Crystal record: LaPtIrGe2 (I-4m2)

This crystal was built from LaCoIrGe2 (I-4m2) by replacing Co by Pt.

Structure relaxed by r2SCAN in our DFT code. Relaxed separately: the hybrid HSE06 (our DFT code).

Computing times, on virtual CPUs of a shared AMD EPYC server
Method | k-points | One run
r2SCAN (our DFT code) | 10×10×10 | 83 s on 1 CPU
LAK (VASP) | 10×10×10 | not given
HSE06 (our DFT code) | 8×8×8 | 69 s on 6 CPUs
One run is the wall time to compute the 5-atom cell from scratch, at fixed geometry with those k-points, plus any analysis of its bands, orbitals and charges, which differs between methods.

The plasma energy is the unscreened one, from the bands' slopes on the Fermi surface, which was sampled on a fine grid of its own, and not on the k-mesh. It is not the plasmon's energy, which is shifted by transitions between bands. Among metals that have been measured, Drude fits to optical data mostly come within 10% of such values for simple and noble metals. They are up to about 40% lower for transition metals and their compounds, and lower still for strongly correlated ones. The mean over directions is a root mean square. Spin-orbit coupling can matter with Ir and Pt: in tests on metals with 5d elements, it lowered the plasma energy by 5% typically and 17% at most. The resistivity is only the part that phonons cause in a perfect, ordered crystal, by the Boltzmann equation with harmonic phonons and no thermal expansion. In tests, half of 74 compounds measured 1.1 to 2 times r2SCAN's value, or 1.2 to 2.1 times PBEsol's, in part from their defects. A quarter measured more, carbides often several times as much, and a few about a third less than was computed. Spin-orbit coupling is left out, and can matter with Ir or Pt: in tests with Ta, W, Re, Ir and Pt, leaving it out put the resistivity 4 to 36% low. The mean over directions is the inverse of the mean conductivity, and is near a polycrystal's value. HSE06 tends to make a metal's bands too wide and its moments too large, so a GGA is often nearer to measurement.

The crystal is tetragonal (I-4m2). Its primitive cell in JSON:
{"lattice_angstrom": [[0.0, -4.188, 0.0], [-4.188, 0.0, 0.0], [2.094, -2.094, -5.3778]], "species": ["Pt", "Ge", "Ge", "La", "Ir"], "fractional": [[0.25, 0.25, 0.5], [0.379, 0.621, 0.242], [0.621, 0.379, 0.758], [0.0, 0.0, 0.0], [0.75, 0.75, 0.5]]}

Formation energy (eV/atom): r2SCAN gives −0.837, HSE06 gives −0.928
Volume per atom (Å³): r2SCAN gives 18.86, HSE06 gives 18.59
Resistivity from phonons at 300 K (mean over directions), in μΩ cm: r2SCAN gives 70.6
Drude plasma energy (mean over directions), in eV: r2SCAN gives 3.36

It has no band gap in r2SCAN. It has none in HSE06 either. PBEsol in our DFT code disagrees on the resistivity from phonons at 300 K (mean over directions), giving 40.9 μΩ cm. BLYP in the program VASP disagrees on the volume per atom, giving 21.02 Å³.

At 0 K, r2SCAN finds no imaginary vibration in a supercell of 320 atoms, though the machine-learned potential SevenNet-0 finds a vibration that is very soft or unstable.